Computed properties of B5P3N2 (R3m)

B5P3N2 was modelled from B5P3As2 (R3m; itself made from BP by substitution) by replacing As by N.

VASP relaxed the cell in r2SCAN, with PBE PAW potentials (B, N, P), a 520 eV cutoff, Gaussian smearing of 0.1 eV. A copy was also relaxed with PBEsol (VASP) and the machine-learned potential PET-OMAD-S.

Computing times, on virtual CPUs of a shared AMD EPYC server
Method | k-points | One run
r2SCAN (VASP) | 9×9×9 | 5.1 min on 1 CPU
PBEsol (VASP) | 9×9×9 | 2.5 min on 1 CPU
PET-OMAD-S | n/a | under 1 s on 1 CPU
One run is the wall time to compute the 10-atom cell from scratch, at fixed geometry with those k-points, plus any analysis of its bands, orbitals and charges, which differs between methods.

The formation energy's elemental references include orthorhombic P.

The crystal is trigonal (R3m). Its primitive cell in POSCAR format:
B5P3N2
1.0
0 2.582 -1.4907
0 0 -2.9814
-12.2088 -0.8607 1.4907
B P N
5 3 2
Direct
0.997 0.997 0.991
0.4039 0.4039 0.2118
0.7942 0.7942 0.3825
0.2001 0.2001 0.6003
0.6068 0.6068 0.8203
0.0502 0.0502 0.1507
0.8475 0.8475 0.5424
0.2531 0.2531 0.7593
0.4472 0.4472 0.3416
0.65 0.65 0.9501

Band gap (eV): r2SCAN gives 0.88, PBEsol gives 0.40
Formation energy (eV/atom): r2SCAN gives −0.315, PBEsol gives −0.314, PET-OMAD-S gives −0.338
Volume per atom (Å³): r2SCAN gives 9.40, PBEsol gives 9.31, PET-OMAD-S gives 9.29
Bulk modulus (GPa): PET-OMAD-S gives 202
Harmonic-mean electron mass (m_e): r2SCAN gives 0.434, PBEsol gives 0.415
Harmonic-mean hole mass (m_e): r2SCAN gives 0.31, PBEsol gives 0.32

In r2SCAN the gap is indirect; the valence edge is mainly B p and P p; the conduction edge is mainly B p and N s. The tight-binding model GFN1-xTB disagrees on the harmonic-mean electron mass, giving 0.559 m_e.

At 0 K, PET-OMAD-S finds no imaginary vibration in a supercell of 40 atoms.